Relaxed structures: ZrPdSi

One point defect at a time was put into ZrPdSi: Zr vacancy; Pd-on-Zr antisite. The perfect cell has 24 atoms. Its lattice was held, and the atoms relaxed.

ZrPdSi (Pnma), relaxed in vdW-DF3-opt2 (Quantum ESPRESSO):
{"group": "Pnma", "cell": {"a": 6.627, "b": 3.89, "c": 7.619}, "sites": [["Pd", "4c", 0.1436, 0.25, 0.5615], ["Si", "4c", 0.2394, 0.75, 0.377], ["Zr", "4c", 0.0268, 0.25, 0.1802]]}

ZrPdSi (Pnma), relaxed in LDA (VASP):
{"group": "Pnma", "cell": {"a": 6.55, "b": 3.847, "c": 7.527}, "sites": [["Pd", "4c", 0.1428, 0.25, 0.561], ["Si", "4c", 0.238, 0.75, 0.3769], ["Zr", "4c", 0.0264, 0.25, 0.18]]}

A neutral Zr vacancy in ZrPdSi (Pnma), 24-atom cell, relaxed in r2SCAN (our DFT code):
23
Lattice="-6.6428 3.8933 0 6.6428 3.8933 0 0 -3.8933 -7.6149" pbc="T T T"
Pd -2.342 0.973 -7.152
Pd 4.298 0.973 -7.158
Si -4.892 0.973 -6.707
Si 1.794 0.973 -6.659
Zr -0.176 -0.968 -6.251
Zr -0.176 2.914 -6.251
Zr -3.486 2.888 -5.148
Zr 3.157 2.952 -5.148
Si 5.051 0.973 -4.761
Si -1.542 0.973 -4.653
Pd 0.947 0.973 -4.286
Pd 1.034 4.867 -4.259
Pd -0.952 -1.014 -3.336
Pd -0.952 2.961 -3.336
Si -5.051 2.898 -2.863
Si 1.591 2.942 -2.863
Zr 3.478 0.973 -2.443
Zr 0.127 0.973 -1.411
Zr 0.191 4.867 -1.36
Si -1.817 2.899 -0.964
Si 4.826 2.941 -0.964
Pd -4.302 2.947 -0.484
Pd 2.341 2.893 -0.484

A neutral Zr vacancy in ZrPdSi (Pnma), 24-atom cell, relaxed in PBEsol (our DFT code):
23
Lattice="-6.5854 3.8673 0 6.5854 3.8673 0 0 -3.8673 -7.5698" pbc="T T T"
Pd -2.327 0.967 -7.112
Pd 4.258 0.967 -7.117
Si -4.851 0.967 -6.656
Si 1.774 0.967 -6.617
Zr -0.181 -0.958 -6.222
Zr -0.181 2.892 -6.222
Zr -3.456 2.88 -5.119
Zr 3.129 2.921 -5.119
Si 5.018 0.967 -4.737
Si -1.535 0.967 -4.627
Pd 0.942 0.967 -4.252
Pd 1.018 4.834 -4.233
Pd -0.941 -1.004 -3.319
Pd -0.941 2.937 -3.319
Si -4.996 2.87 -2.839
Si 1.59 2.931 -2.839
Zr 3.455 0.967 -2.436
Zr 0.139 0.967 -1.397
Zr 0.18 4.834 -1.343
Si -1.807 2.872 -0.97
Si 4.779 2.929 -0.97
Pd -4.265 2.925 -0.474
Pd 2.32 2.876 -0.474

A neutral Zr vacancy in ZrPdSi (Pnma), 24-atom cell, relaxed in vdW-DF3-opt2 (Quantum ESPRESSO):
23
Lattice="-6.6271 3.8901 0 6.6271 3.8901 0 0 -3.8901 -7.6194" pbc="T T T"
Pd -2.334 0.973 -7.153
Pd 4.291 0.973 -7.163
Si -4.892 0.973 -6.704
Si 1.777 0.973 -6.66
Zr -0.184 -0.963 -6.258
Zr -0.184 2.908 -6.258
Zr -3.481 2.896 -5.157
Zr 3.146 2.94 -5.157
Si 5.039 0.973 -4.77
Si -1.559 0.973 -4.649
Pd 0.95 0.973 -4.283
Pd 1.032 4.863 -4.265
Pd -0.953 -1.011 -3.335
Pd -0.953 2.956 -3.335
Si -5.015 2.885 -2.86
Si 1.612 2.95 -2.86
Zr 3.48 0.973 -2.45
Zr 0.14 0.973 -1.411
Zr 0.187 4.863 -1.354
Si -1.808 2.892 -0.972
Si 4.819 2.944 -0.972
Pd -4.298 2.942 -0.482
Pd 2.329 2.893 -0.482

A neutral Zr vacancy in ZrPdSi (Pnma), 24-atom cell, relaxed in LDA (VASP):
23
Lattice="-6.55 3.8471 0 6.55 3.8471 0 0 -3.8471 -7.5268" pbc="T T T"
Pd -2.315 0.962 -7.071
Pd 4.235 0.962 -7.075
Si -4.827 0.962 -6.62
Si 1.765 0.962 -6.58
Zr -0.181 -0.951 -6.186
Zr -0.181 2.875 -6.186
Zr -3.438 2.863 -5.092
Zr 3.112 2.907 -5.092
Si 4.991 0.962 -4.712
Si -1.529 0.962 -4.595
Pd 0.937 0.962 -4.227
Pd 1.01 4.809 -4.211
Pd -0.932 -1 -3.301
Pd -0.932 2.924 -3.301
Si -4.967 2.854 -2.823
Si 1.583 2.917 -2.823
Zr 3.438 0.962 -2.422
Zr 0.137 0.962 -1.391
Zr 0.179 4.809 -1.335
Si -1.798 2.856 -0.965
Si 4.752 2.915 -0.965
Pd -4.243 2.91 -0.47
Pd 2.307 2.86 -0.47

A neutral Zr vacancy in ZrPdSi (Pnma), 24-atom cell, relaxed in r2SCAN+SOC (our DFT code):
23
Lattice="-6.6423 3.8931 0 6.6423 3.8931 0 0 -3.8931 -7.6142" pbc="T T T"
Pd -2.341 0.973 -7.153
Pd 4.296 0.973 -7.156
Si -4.894 0.973 -6.705
Si 1.794 0.973 -6.657
Zr -0.176 -0.967 -6.251
Zr -0.176 2.913 -6.251
Zr -3.485 2.885 -5.148
Zr 3.157 2.955 -5.148
Si 5.05 0.973 -4.761
Si -1.542 0.973 -4.653
Pd 0.948 0.973 -4.284
Pd 1.032 4.866 -4.258
Pd -0.952 -1.014 -3.335
Pd -0.952 2.96 -3.335
Si -5.049 2.897 -2.863
Si 1.593 2.943 -2.863
Zr 3.479 0.973 -2.444
Zr 0.129 0.973 -1.41
Zr 0.189 4.866 -1.359
Si -1.818 2.897 -0.964
Si 4.825 2.943 -0.964
Pd -4.302 2.947 -0.484
Pd 2.34 2.893 -0.484

A neutral Pd-on-Zr antisite in ZrPdSi (Pnma), 24-atom cell, relaxed in r2SCAN (our DFT code):
24
Lattice="-6.6428 3.8933 0 6.6428 3.8933 0 0 -3.8933 -7.6149" pbc="T T T"
Pd -2.359 0.973 -7.122
Pd 4.288 0.973 -7.137
Si -4.892 0.973 -6.722
Si 1.77 0.973 -6.632
Zr -0.175 -0.974 -6.244
Zr -0.175 2.92 -6.244
Zr -3.491 2.912 -5.157
Zr 3.152 2.928 -5.157
Si 5.056 0.973 -4.752
Si -1.556 0.973 -4.643
Pd 0.934 0.973 -4.262
Pd 1.014 4.867 -4.271
Pd -0.941 -1.007 -3.324
Pd -0.941 2.953 -3.324
Si -5.034 2.886 -2.848
Si 1.609 2.954 -2.848
Pd -3.17 0.973 -2.649
Zr 3.49 0.973 -2.439
Zr 0.119 0.973 -1.409
Zr 0.198 4.867 -1.343
Si -1.8 2.905 -0.941
Si 4.843 2.935 -0.941
Pd -4.29 2.932 -0.486
Pd 2.353 2.908 -0.486

A neutral Pd-on-Zr antisite in ZrPdSi (Pnma), 24-atom cell, relaxed in PBEsol (our DFT code):
24
Lattice="-6.5854 3.8673 0 6.5854 3.8673 0 0 -3.8673 -7.5698" pbc="T T T"
Pd -2.34 0.967 -7.087
Pd 4.249 0.967 -7.096
Si -4.849 0.967 -6.675
Si 1.756 0.967 -6.589
Zr -0.179 -0.965 -6.215
Zr -0.179 2.899 -6.215
Zr -3.463 2.893 -5.121
Zr 3.123 2.908 -5.121
Si 5.019 0.967 -4.729
Si -1.545 0.967 -4.624
Pd 0.93 0.967 -4.234
Pd 1.005 4.834 -4.243
Pd -0.933 -0.998 -3.309
Pd -0.933 2.931 -3.309
Si -4.988 2.866 -2.827
Si 1.597 2.935 -2.827
Pd -3.132 0.967 -2.604
Zr 3.463 0.967 -2.432
Zr 0.125 0.967 -1.398
Zr 0.192 4.834 -1.331
Si -1.79 2.881 -0.947
Si 4.795 2.92 -0.947
Pd -4.255 2.909 -0.477
Pd 2.331 2.892 -0.477

A neutral Pd-on-Zr antisite in ZrPdSi (Pnma), 24-atom cell, relaxed in vdW-DF3-opt2 (Quantum ESPRESSO):
24
Lattice="-6.6271 3.8901 0 6.6271 3.8901 0 0 -3.8901 -7.6194" pbc="T T T"
Pd -2.349 0.973 -7.127
Pd 4.281 0.973 -7.14
Si -4.889 0.973 -6.721
Si 1.76 0.973 -6.634
Zr -0.181 -0.972 -6.253
Zr -0.181 2.917 -6.253
Zr -3.487 2.91 -5.157
Zr 3.14 2.925 -5.157
Si 5.039 0.973 -4.76
Si -1.559 0.973 -4.656
Pd 0.936 0.973 -4.266
Pd 1.015 4.863 -4.277
Pd -0.944 -1.006 -3.326
Pd -0.944 2.951 -3.326
Si -5.015 2.885 -2.848
Si 1.612 2.95 -2.848
Pd -3.15 0.973 -2.624
Zr 3.487 0.973 -2.446
Zr 0.125 0.973 -1.409
Zr 0.2 4.863 -1.342
Si -1.79 2.902 -0.947
Si 4.837 2.933 -0.947
Pd -4.286 2.929 -0.484
Pd 2.341 2.906 -0.484

A neutral Pd-on-Zr antisite in ZrPdSi (Pnma), 24-atom cell, relaxed in LDA (VASP):
24
Lattice="-6.55 3.8471 0 6.55 3.8471 0 0 -3.8471 -7.5268" pbc="T T T"
Pd 4.226 0.962 -7.055
Pd -2.328 0.962 -7.047
Si -4.824 0.962 -6.639
Si 1.747 0.962 -6.552
Zr -0.178 -0.959 -6.18
Zr -0.178 2.883 -6.18
Zr -3.444 2.878 -5.092
Zr 3.106 2.892 -5.092
Si 4.992 0.962 -4.701
Si -1.538 0.962 -4.596
Pd 0.924 0.962 -4.209
Pd 0.999 4.809 -4.22
Pd -0.926 -0.992 -3.29
Pd -0.926 2.916 -3.29
Si -4.96 2.85 -2.811
Si 1.59 2.921 -2.811
Pd -3.116 0.962 -2.591
Zr 3.445 0.962 -2.418
Zr 0.123 0.962 -1.392
Zr 0.191 4.809 -1.323
Si -1.781 2.865 -0.942
Si 4.769 2.906 -0.942
Pd -4.231 2.894 -0.474
Pd 2.319 2.877 -0.474

A neutral Pd-on-Zr antisite in ZrPdSi (Pnma), 24-atom cell, relaxed in r2SCAN+SOC (our DFT code):
24
Lattice="-6.6423 3.8931 0 6.6423 3.8931 0 0 -3.8931 -7.6142" pbc="T T T"
Pd -2.359 0.973 -7.122
Pd 4.288 0.973 -7.136
Si -4.891 0.973 -6.721
Si 1.77 0.973 -6.631
Zr -0.175 -0.973 -6.244
Zr -0.175 2.92 -6.244
Zr -3.491 2.911 -5.156
Zr 3.151 2.928 -5.156
Si 5.055 0.973 -4.751
Si -1.556 0.973 -4.643
Pd 0.934 0.973 -4.262
Pd 1.013 4.866 -4.271
Pd -0.942 -1.007 -3.323
Pd -0.942 2.953 -3.323
Si -5.034 2.886 -2.848
Si 1.609 2.953 -2.848
Pd -3.17 0.973 -2.648
Zr 3.49 0.973 -2.439
Zr 0.12 0.973 -1.408
Zr 0.197 4.866 -1.343
Si -1.8 2.905 -0.941
Si 4.842 2.935 -0.941
Pd -4.289 2.931 -0.486
Pd 2.353 2.908 -0.486
